Relaxed structures: LiHg

In LiHg, every Li atom was replaced by Ba or Lu. Each began in the structure of LiHg, and the atoms and the lattice relaxed within its symmetry.

LiHg (Pm-3m), relaxed in PBEsol (VASP):
{"group": "Pm-3m", "cell": {"a": 3.263}, "sites": [["Hg", "1a", 0, 0, 0], ["Li", "1b", 0.5, 0.5, 0.5]]}

LiHg (Pm-3m), relaxed in LDA (GPAW):
{"group": "Pm-3m", "cell": {"a": 3.215}, "sites": [["Hg", "1a", 0, 0, 0], ["Li", "1b", 0.5, 0.5, 0.5]]}

LiHg (Pm-3m), relaxed in r2SCAN (GPAW):
{"group": "Pm-3m", "cell": {"a": 3.319}, "sites": [["Hg", "1a", 0, 0, 0], ["Li", "1b", 0.5, 0.5, 0.5]]}

BaHg (Pm-3m), relaxed in LDA (GPAW):
{"group": "Pm-3m", "cell": {"a": 4.04}, "sites": [["Ba", "1b", 0.5, 0.5, 0.5], ["Hg", "1a", 0, 0, 0]]}

BaHg (Pm-3m), relaxed in r2SCAN (GPAW):
{"group": "Pm-3m", "cell": {"a": 4.18}, "sites": [["Ba", "1b", 0.5, 0.5, 0.5], ["Hg", "1a", 0, 0, 0]]}

LuHg (Pm-3m), held on the lattice of LiHg, relaxed in PBEsol (VASP):
{"group": "Pm-3m", "cell": {"a": 3.263}, "sites": [["Hg", "1a", 0, 0, 0], ["Lu", "1b", 0.5, 0.5, 0.5]]}

LuHg (Pm-3m), held on the lattice of LiHg, relaxed in LDA (GPAW):
{"group": "Pm-3m", "cell": {"a": 3.215}, "sites": [["Hg", "1a", 0, 0, 0], ["Lu", "1b", 0.5, 0.5, 0.5]]}

LuHg (Pm-3m), held on the lattice of LiHg, relaxed in r2SCAN (GPAW):
{"group": "Pm-3m", "cell": {"a": 3.319}, "sites": [["Hg", "1a", 0, 0, 0], ["Lu", "1b", 0.5, 0.5, 0.5]]}
